Relaxed structures: SrAgVO4

In SrAgVO4, one Ag atom in 4 was replaced by Mg, Zn or Pb. All runs used one cell of 28 atoms, in which the atoms and the lattice relaxed.

SrAgVO4 (P21/m), relaxed in PBEsol:
{"group": "P2_1/m", "cell": {"a": 5.674, "b": 6.155, "c": 6.606, "beta": 112.01}, "sites": [["Ag", "2e", 0.0476, 0.75, 0.447], ["O", "2e", 0.3812, 0.25, 0.6181], ["O", "2e", 0.4307, 0.75, 0.7371], ["O", "4f", 0.1199, 0.031, 0.227], ["Sr", "2e", 0.2557, 0.75, 0.0294], ["V", "2e", 0.3137, 0.25, 0.3435]]}

SrAgVO4 (P21/m), relaxed in r2SCAN (doubtful: it relaxed to a cell whose proportions differ from the given one's by over 8%):
{"group": "P2_1/m", "cell": {"a": 5.589, "b": 5.83, "c": 7.019, "beta": 113.07}, "sites": [["Ag", "2e", 0.0966, 0.75, 0.4878], ["O", "2e", 0.3934, 0.25, 0.5791], ["O", "2e", 0.496, 0.75, 0.7969], ["O", "4f", 0.0738, 0.0197, 0.2218], ["Sr", "2e", 0.2929, 0.75, 0.06], ["V", "2e", 0.2783, 0.25, 0.3168]]}

SrAgVO4 (P21/m), relaxed in HSE06:
{"group": "P2_1/m", "cell": {"a": 5.689, "b": 6.119, "c": 6.794, "beta": 112.0}, "sites": [["Ag", "2e", 0.0763, 0.75, 0.4684], ["O", "2e", 0.393, 0.25, 0.592], ["O", "2e", 0.4715, 0.75, 0.7772], ["O", "4f", 0.0993, 0.0311, 0.2267], ["Sr", "2e", 0.2707, 0.75, 0.0475], ["V", "2e", 0.2962, 0.25, 0.3262]]}

Mg substituting for Ag in SrAgVO4 (P21/m), 1 in 4, relaxed in PBEsol:
28
Lattice="3.1182 0 6.1379 -5.6163 6.0719 0.0753 -5.6163 -6.0719 0.0753" pbc="T T T"
Sr -4.236 -4.554 0.239
Sr -4.16 1.518 0.321
O -5.445 -0.261 1.413
O -5.445 3.297 1.413
O -3.139 -1.806 1.545
O -5.71 -3.03 1.635
O -8.755 -1.23 1.621
O -0.093 -0.006 1.56
V -4.741 -1.657 2.155
V -4.741 4.693 2.155
O -2.811 1.518 2.416
O -3.206 -4.554 2.531
Mg -0.776 1.518 2.689
Ag -6.406 1.518 2.811
Ag -1.647 -1.896 3.442
Ag -7.263 -1.14 3.517
O -4.96 -1.47 3.825
O -4.96 4.506 3.825
V -3.265 1.518 4.105
V -3.549 -4.554 4.18
O 0.352 1.518 4.381
O -2.406 0.187 4.749
O -2.406 2.849 4.749
O -4.868 1.518 4.756
O -2.763 -3.218 4.957
O -8.379 0.182 5.033
Sr -3.912 -1.35 6.007
Sr -3.912 4.386 6.007

Zn substituting for Ag in SrAgVO4 (P21/m), 1 in 4, spin-polarized, relaxed in PBEsol:
28
Lattice="3.0927 0 6.1236 -5.5778 6.0925 0.0786 -5.5778 -6.0925 0.0786" pbc="T T T"
Sr -4.217 -4.569 0.236
Sr -4.13 1.523 0.295
O -5.407 -0.234 1.444
O -5.407 3.28 1.444
O -0.075 -0.033 1.527
O -5.653 -3.013 1.606
O -3.095 -1.771 1.588
O -8.673 -1.275 1.667
V -4.705 -1.635 2.179
V -4.705 4.681 2.179
O -2.737 1.523 2.402
O -3.082 -4.569 2.473
Zn -0.769 1.523 2.619
Ag -6.363 1.523 2.863
Ag -1.659 -1.787 3.468
Ag -7.237 -1.259 3.547
O -4.958 -1.492 3.851
O -4.958 4.538 3.851
V -3.508 -4.569 4.114
V -3.257 1.523 4.093
O 0.337 1.523 4.277
O -4.895 1.523 4.67
O -2.448 0.186 4.79
O -2.448 2.86 4.79
O -2.746 -3.24 4.917
O -8.324 0.194 4.995
Sr -3.882 -1.392 6.025
Sr -3.882 4.438 6.025

Zn substituting for Ag in SrAgVO4 (P21/m), 1 in 4, spin-polarized, relaxed in r2SCAN (doubtful):
28
Lattice="2.9368 0 6.3136 -5.507 5.895 0.1874 -5.507 -5.895 0.1874" pbc="T T T"
Sr -4.024 1.474 0.42
Sr -4.092 -4.421 0.53
O -3.245 -1.73 1.463
O -5.542 -0.143 1.601
O -0.243 -0.036 1.626
O -5.542 3.09 1.601
O -8.752 -1.217 1.65
O -5.75 -2.911 1.814
V -4.769 -1.53 2.243
V -4.769 4.478 2.243
O -2.776 1.474 2.652
O -2.99 -4.421 2.788
Zn -0.839 1.474 2.859
Ag -6.156 1.474 3.388
Ag -1.823 -1.577 3.512
Ag -7.33 -1.371 3.699
O -4.807 -1.375 3.917
O -4.807 4.322 3.917
V -3.415 -4.421 4.43
V -3.265 1.474 4.392
O 0.359 1.474 4.465
O -2.363 0.1 5.045
O -2.363 2.848 5.045
O -2.674 -3.094 5.228
O -4.829 1.474 5.294
O -8.181 0.147 5.415
Sr -4.046 -1.263 6.201
Sr -4.046 4.211 6.201

Pb substituting for Ag in SrAgVO4 (P21/m), 1 in 4, relaxed in PBEsol:
28
Lattice="3.0039 0 6.3383 -5.6907 5.8341 0.2182 -5.6907 -5.8341 0.2182" pbc="T T T"
Sr -4.245 1.459 0.492
Sr -9.745 1.459 0.776
O -0.186 -0.054 1.36
O -3.3 -1.746 1.526
O -5.667 -0.211 1.528
O -5.667 3.128 1.528
O -5.876 -2.863 1.579
O -8.991 -1.171 1.744
V -4.894 -1.579 2.211
V -4.894 4.496 2.211
O -3.577 1.459 2.821
Ag -6.554 1.459 2.991
O -3.978 -4.376 3.079
Pb -0.636 1.459 3.123
Ag -1.819 -1.848 3.412
Ag -7.51 -1.07 3.631
O -5.111 -1.592 3.911
O -5.111 4.509 3.911
V -3.477 1.459 4.512
V -3.456 -4.376 4.724
O -2.524 0.103 4.995
O -2.524 2.814 4.995
O -2.543 -3.016 5.223
O -8.234 0.098 5.442
O 0.776 1.459 5.425
O -4.903 1.459 5.488
Sr -4.167 -1.378 6.214
Sr -4.167 4.295 6.214

Pb substituting for Ag in SrAgVO4 (P21/m), 1 in 4, relaxed in r2SCAN:
28
Lattice="3.0345 0 6.3823 -5.7515 5.8624 0.2211 -5.7515 -5.8624 0.2211" pbc="T T T"
Sr -4.294 1.466 0.503
Sr -9.839 1.466 0.783
O -0.181 -0.052 1.386
O -3.365 -1.741 1.495
O -5.745 -0.219 1.544
O -5.745 3.15 1.544
O -5.932 -2.88 1.607
O -9.116 -1.19 1.716
V -4.946 -1.577 2.207
V -4.946 4.508 2.207
O -3.638 1.466 2.861
O -4.02 -4.397 3.133
Ag -6.564 1.466 3.11
Pb -0.615 1.466 3.119
Ag -1.858 -1.833 3.434
Ag -7.61 -1.099 3.655
O -5.118 -1.582 3.905
O -5.118 4.513 3.905
V -3.508 1.466 4.549
V -3.506 -4.397 4.782
O -2.561 0.11 5.032
O -2.561 2.821 5.032
O -2.584 -3.041 5.261
O -8.336 0.11 5.482
O -4.946 1.466 5.519
O 0.794 1.466 5.491
Sr -4.226 -1.388 6.251
Sr -4.226 4.319 6.251
